Relaxed structures: Si4GeSn3

Biaxial strain was applied to Si4GeSn3 in the (001) plane. Positive strain is tensile. The atoms and the rest of the lattice relaxed, so that the only stress is the imposed one.

Si4GeSn3 (Cm), -1.2% biaxial strain in the (001) plane, relaxed in PBE (Quantum ESPRESSO):
{"group": "Cm", "cell": {"a": 8.317, "b": 8.247, "c": 6.028, "beta": 90.21}, "sites": [["Ge", "2a", 0.4882, 0.5, 0.9908], ["Si", "2a", 0.0126, 0.5, 0.9892], ["Si", "2a", 0.2469, 0.5, 0.2285], ["Si", "4b", 0.4998, 0.2466, 0.7704], ["Sn", "2a", 0.2544, 0, 0.227], ["Sn", "4b", 0.2491, 0.2598, 0.5119]]}

Si4GeSn3 (Cm), +1.2% biaxial strain in the (001) plane, relaxed in PBE (Quantum ESPRESSO):
{"group": "Cm", "cell": {"a": 8.519, "b": 8.447, "c": 5.912, "beta": 90.2}, "sites": [["Ge", "2a", 0.4886, 0.5, 0.991], ["Si", "2a", 0.0121, 0.5, 0.9894], ["Si", "2a", 0.2468, 0.5, 0.2284], ["Si", "4b", 0.4999, 0.2463, 0.7701], ["Sn", "2a", 0.2543, 0, 0.2274], ["Sn", "4b", 0.2492, 0.2598, 0.5118]]}

Si4GeSn3 (Cm), +2.4% biaxial strain in the (001) plane, relaxed in PBE (Quantum ESPRESSO):
{"group": "Cm", "cell": {"a": 8.62, "b": 8.547, "c": 5.851, "beta": 90.21}, "sites": [["Ge", "2a", 0.0112, 0, 0.009], ["Si", "2a", 0.2533, 0, 0.7716], ["Si", "2a", 0.488, 0, 0.0105], ["Si", "4b", 0.0001, 0.2538, 0.23], ["Sn", "2a", 0.2457, 0.5, 0.7724], ["Sn", "4b", 0.2508, 0.2402, 0.4882]]}

Si4GeSn3 (Cm), +2.4% biaxial strain in the (001) plane, other dimensions held, relaxed in PBE (Quantum ESPRESSO):
{"group": "Cm", "cell": {"a": 8.62, "b": 8.547, "c": 5.971, "beta": 90.21}, "sites": [["Ge", "2a", 0.0111, 0, 0.0088], ["Si", "2a", 0.2534, 0, 0.7713], ["Si", "2a", 0.4882, 0, 0.0103], ["Si", "4b", 0.0001, 0.2538, 0.2304], ["Sn", "2a", 0.2458, 0.5, 0.7719], ["Sn", "4b", 0.2507, 0.2404, 0.4884]]}
